Relaxed structures: MgBeSe2

In MgBeSe2, a fraction x of the Mg atoms was replaced by Zn. Every composition used one cell of 8 atoms with 2 of these sites, and the atoms and the lattice relaxed.

MgBeSe2 (I-42d), relaxed in SG4 (VASP):
{"group": "I-42d", "cell": {"a": 5.633, "c": 10.542}, "sites": [["Be", "4b", 0, 0, 0.5], ["Mg", "4a", 0, 0, 0], ["Se", "8d", 0.2004, 0.75, 0.625]]}

MgBeSe2 (I-42d), relaxed in r2SCAN+D3(BJ)-ATM (our DFT code):
{"group": "I-42d", "cell": {"a": 5.625, "c": 10.65}, "sites": [["Be", "4b", 0, 0, 0.5], ["Mg", "4a", 0, 0, 0], ["Se", "8d", 0.2037, 0.75, 0.625]]}

MgZnBe2Se4 (I-4), relaxed in PBEsol (VASP):
{"group": "I-4", "cell": {"a": 5.511, "c": 10.673}, "sites": [["Be", "2b", 0, 0, 0.5], ["Be", "2d", 0, 0.5, 0.75], ["Mg", "2a", 0, 0, 0], ["Se", "8g", 0.2096, 0.7576, 0.6281], ["Zn", "2c", 0, 0.5, 0.25]]}

MgZnBe2Se4 (I-4), relaxed in LDA (our DFT code):
{"group": "I-4", "cell": {"a": 5.449, "c": 10.562}, "sites": [["Be", "2b", 0, 0, 0.5], ["Be", "2d", 0, 0.5, 0.75], ["Mg", "2a", 0, 0, 0], ["Se", "8g", 0.2099, 0.758, 0.6283], ["Zn", "2c", 0, 0.5, 0.25]]}

MgZnBe2Se4 (I-4), relaxed in SG4 (VASP):
{"group": "I-4", "cell": {"a": 5.505, "c": 10.629}, "sites": [["Be", "2b", 0, 0, 0.5], ["Be", "2d", 0, 0.5, 0.75], ["Mg", "2a", 0, 0, 0], ["Se", "8g", 0.2087, 0.7575, 0.6281], ["Zn", "2c", 0, 0.5, 0.25]]}

MgZnBe2Se4 (I-4), relaxed in r2SCAN+D3(BJ)-ATM (our DFT code):
{"group": "I-4", "cell": {"a": 5.513, "c": 10.685}, "sites": [["Be", "2b", 0, 0, 0.5], ["Be", "2d", 0, 0.5, 0.75], ["Mg", "2a", 0, 0, 0], ["Se", "8g", 0.2111, 0.7568, 0.6277], ["Zn", "2c", 0, 0.5, 0.25]]}

ZnBeSe2 (I-42d), relaxed in SG4 (VASP):
{"group": "I-42d", "cell": {"a": 5.397, "c": 10.626}, "sites": [["Be", "4b", 0, 0, 0.5], ["Se", "8d", 0.2169, 0.75, 0.625], ["Zn", "4a", 0, 0, 0]]}

ZnBeSe2 (I-42d), relaxed in r2SCAN+D3(BJ)-ATM (our DFT code):
{"group": "I-42d", "cell": {"a": 5.412, "c": 10.664}, "sites": [["Be", "4b", 0, 0, 0.5], ["Se", "8d", 0.2184, 0.75, 0.625], ["Zn", "4a", 0, 0, 0]]}
